Relaxed structures: BaMg2AgIn

One point defect at a time was put into BaMg2AgIn: Mg vacancy; In vacancy; O interstitial. The perfect cell has 45 atoms. Its lattice was held, and the atoms relaxed.

BaMg2AgIn (I4mm), relaxed in r2SCAN:
{"group": "I4mm", "cell": {"a": 4.723, "c": 12.735}, "sites": [["Ag", "2a", 0, 0, 0.385], ["Ba", "2a", 0, 0, 0.9997], ["In", "2a", 0, 0, 0.6127], ["Mg", "4b", 0, 0.5, 0.2559]]}

BaMg2AgIn (I4mm), relaxed in PBEsol:
{"group": "I4mm", "cell": {"a": 4.654, "c": 12.653}, "sites": [["Ag", "2a", 0, 0, 0.386], ["Ba", "2a", 0, 0, 0.9991], ["In", "2a", 0, 0, 0.6101], ["Mg", "4b", 0, 0.5, 0.257]]}

A neutral Mg vacancy in BaMg2AgIn (I4mm), 45-atom cell, relaxed in r2SCAN:
{"group": "Imm2", "cell": {"a": 14.17, "b": 14.17, "c": 12.735}, "sites": [["Ag", "2a", 0, 0, 0.7219], ["Ag", "4c", 0.1864, 0.5, 0.2218], ["Ag", "4d", 0, 0.3385, 0.7253], ["Ag", "8e", 0.1671, 0.1685, 0.2146], ["Ba", "2a", 0, 0, 0.3271], ["Ba", "4c", 0.1733, 0.5, 0.8319], ["Ba", "4d", 0, 0.3403, 0.321], ["Ba", "8e", 0.1643, 0.1717, 0.8378], ["In", "2a", 0, 0, 0.9472], ["In", "4c", 0.1663, 0.5, 0.4461], ["In", "4d", 0, 0.3566, 0.9624], ["In", "8e", 0.1594, 0.1692, 0.4421], ["Mg", "2b", 0, 0.5, 0.5886], ["Mg", "4c", 0.1573, 0, 0.5838], ["Mg", "4c", 0.1678, 0, 0.0873], ["Mg", "4d", 0, 0.1703, 0.5932], ["Mg", "4d", 0, 0.1712, 0.0885], ["Mg", "8e", 0.1636, 0.3337, 0.5884], ["Mg", "8e", 0.1769, 0.3358, 0.0883]]}

A neutral Mg vacancy in BaMg2AgIn (I4mm), 45-atom cell, relaxed in PBEsol:
{"group": "Imm2", "cell": {"a": 13.962, "b": 13.962, "c": 12.653}, "sites": [["Ag", "2a", 0, 0, 0.7254], ["Ag", "4c", 0.1906, 0.5, 0.2228], ["Ag", "4d", 0, 0.3419, 0.7306], ["Ag", "8e", 0.1662, 0.1708, 0.2137], ["Ba", "2a", 0, 0, 0.3216], ["Ba", "4c", 0.1798, 0.5, 0.8301], ["Ba", "4d", 0, 0.3444, 0.3158], ["Ba", "8e", 0.1632, 0.1742, 0.8405], ["In", "2a", 0, 0, 0.9467], ["In", "4c", 0.167, 0.5, 0.4437], ["In", "4d", 0, 0.3715, 0.9635], ["In", "8e", 0.1541, 0.1711, 0.4386], ["Mg", "2b", 0, 0.5, 0.5898], ["Mg", "4c", 0.1529, 0, 0.583], ["Mg", "4c", 0.1675, 0, 0.0878], ["Mg", "4d", 0, 0.1725, 0.5993], ["Mg", "4d", 0, 0.1755, 0.0864], ["Mg", "8e", 0.1631, 0.334, 0.5902], ["Mg", "8e", 0.1796, 0.339, 0.0877]]}

A neutral In vacancy in BaMg2AgIn (I4mm), 45-atom cell, relaxed in r2SCAN:
{"group": "I4mm", "cell": {"a": 14.17, "c": 12.735}, "sites": [["Ag", "2a", 0, 0, 0.695], ["Ag", "8c", 0.1669, 0.1669, 0.2194], ["Ag", "8d", 0, 0.3338, 0.7195], ["Ba", "2a", 0, 0, 0.3373], ["Ba", "8c", 0.1624, 0.1624, 0.8317], ["Ba", "8d", 0, 0.3358, 0.3351], ["In", "8c", 0.1688, 0.1688, 0.4448], ["In", "8d", 0, 0.3274, 0.949], ["Mg", "4b", 0, 0.5, 0.0876], ["Mg", "8d", 0, 0.163, 0.0943], ["Mg", "8d", 0, 0.1723, 0.5843], ["Mg", "16e", 0.1668, 0.3319, 0.09]]}

A neutral In vacancy in BaMg2AgIn (I4mm), 45-atom cell, relaxed in PBEsol:
{"group": "I4mm", "cell": {"a": 13.962, "c": 12.653}, "sites": [["Ag", "2a", 0, 0, 0.6994], ["Ag", "8c", 0.1669, 0.1669, 0.22], ["Ag", "8d", 0, 0.3334, 0.7205], ["Ba", "2a", 0, 0, 0.3364], ["Ba", "8c", 0.1615, 0.1615, 0.832], ["Ba", "8d", 0, 0.3357, 0.3346], ["In", "8c", 0.1693, 0.1693, 0.4423], ["In", "8d", 0, 0.3284, 0.9461], ["Mg", "4b", 0, 0.5, 0.089], ["Mg", "8d", 0, 0.1628, 0.0936], ["Mg", "8d", 0, 0.1717, 0.5848], ["Mg", "16e", 0.1666, 0.3323, 0.0912]]}

A neutral O interstitial in BaMg2AgIn (I4mm), 45-atom cell, relaxed in r2SCAN:
{"group": "Imm2", "cell": {"a": 14.17, "b": 14.17, "c": 12.735}, "sites": [["Ag", "2b", 0, 0.5, 0.0461], ["Ag", "4c", 0.1659, 0, 0.5437], ["Ag", "4d", 0, 0.1699, 0.0403], ["Ag", "8e", 0.1676, 0.3355, 0.5474], ["Ba", "2b", 0, 0.5, 0.6626], ["Ba", "4c", 0.1573, 0, 0.1652], ["Ba", "4d", 0, 0.167, 0.6605], ["Ba", "8e", 0.1677, 0.3331, 0.1591], ["In", "2b", 0, 0.5, 0.2739], ["In", "4c", 0.167, 0, 0.7704], ["In", "4d", 0, 0.1704, 0.2692], ["In", "8e", 0.1685, 0.3339, 0.7743], ["Mg", "2a", 0, 0, 0.4195], ["Mg", "2a", 0, 0, 0.913], ["Mg", "4c", 0.1684, 0.5, 0.9165], ["Mg", "4c", 0.1686, 0.5, 0.4166], ["Mg", "4d", 0, 0.3364, 0.9148], ["Mg", "4d", 0, 0.3365, 0.422], ["Mg", "8e", 0.1669, 0.1652, 0.9151], ["Mg", "8e", 0.1675, 0.171, 0.4197], ["O", "2a", 0, 0, 0.2663]]}

A neutral O interstitial in BaMg2AgIn (I4mm), 45-atom cell, relaxed in PBEsol:
{"group": "Imm2", "cell": {"a": 13.962, "b": 13.962, "c": 12.653}, "sites": [["Ag", "2b", 0, 0.5, 0.0471], ["Ag", "4c", 0.1658, 0, 0.5451], ["Ag", "4d", 0, 0.1705, 0.0415], ["Ag", "8e", 0.1677, 0.3354, 0.5482], ["Ba", "2b", 0, 0.5, 0.6619], ["Ba", "4c", 0.1573, 0, 0.1643], ["Ba", "4d", 0, 0.1671, 0.6605], ["Ba", "8e", 0.1679, 0.3334, 0.1587], ["In", "2b", 0, 0.5, 0.2713], ["In", "4c", 0.1669, 0, 0.7687], ["In", "4d", 0, 0.1721, 0.2671], ["In", "8e", 0.1688, 0.3342, 0.7715], ["Mg", "2a", 0, 0, 0.4203], ["Mg", "2a", 0, 0, 0.9147], ["Mg", "4c", 0.1683, 0.5, 0.9177], ["Mg", "4c", 0.1684, 0.5, 0.4176], ["Mg", "4d", 0, 0.3364, 0.4228], ["Mg", "4d", 0, 0.3364, 0.9153], ["Mg", "8e", 0.167, 0.1704, 0.4205], ["Mg", "8e", 0.1671, 0.1657, 0.9161], ["O", "2a", 0, 0, 0.265]]}
